Cu3InSnBi (R3)

This crystal was built from Au3InSnBi (R3; itself made from Au5Sn by substitution) by replacing Au by Cu.

Method
VASP relaxed the cell in r2SCAN, with PBE PAW potentials (Cu, In_d, Sn_d, Bi_d), a 500 eV cutoff, Gaussian smearing of 0.1 eV. A copy was also relaxed with PBEsol (GPAW) and the machine-learned potential PET-OMAD-S.

Computing times, on virtual CPUs of a shared Intel Xeon server
Method | k-points | One run
r2SCAN (VASP) | 8×8×8 | not given
PBEsol (GPAW) | 8×8×8 | 3.7 min on 2 CPUs
OFR2 (VASP) | 8×8×8 | not given
PET-OMAD-S | n/a | under 1 s on 1 CPU
One run is the wall time to compute the 6-atom cell from scratch, at fixed geometry with those k-points, plus any analysis of its bands, orbitals and charges, which differs between methods.

In a related crystal, the density of states at E_F still moved on a denser k-mesh. The density of states is a broadened average over interpolated bands, and can be 20% or more from the value at the Fermi level itself.

Structure
The crystal is trigonal (R3). Its primitive cell in JSON:
{"lattice_angstrom": [[3.0722, 1.7737, 3.652], [-3.0722, 1.7737, 3.652], [0.0, -3.5475, 3.652]], "species": ["In", "Sn", "Cu", "Cu", "Cu", "Bi"], "fractional": [[0.3753, 0.3753, 0.3753], [0.96, 0.96, 0.96], [0.1565, 0.9369, 0.4123], [0.9369, 0.4123, 0.1565], [0.4123, 0.1565, 0.9369], [0.6589, 0.6589, 0.6589]]}

Stability
At 0 K, PET-OMAD-S finds no imaginary vibration in a supercell of 48 atoms. In r2SCAN it is unstable against its elements.

Properties
Formation energy (eV/atom): r2SCAN gives 0.229, PBEsol gives 0.166, PET-OMAD-S gives 0.159
Volume per atom (Å³): r2SCAN gives 19.90, PBEsol gives 19.33, PET-OMAD-S gives 19.19
Bulk modulus (GPa): PET-OMAD-S gives 76
Density of states at E_F (states/eV per atom): r2SCAN gives 0.43, PBEsol gives 0.46

It has no band gap in r2SCAN.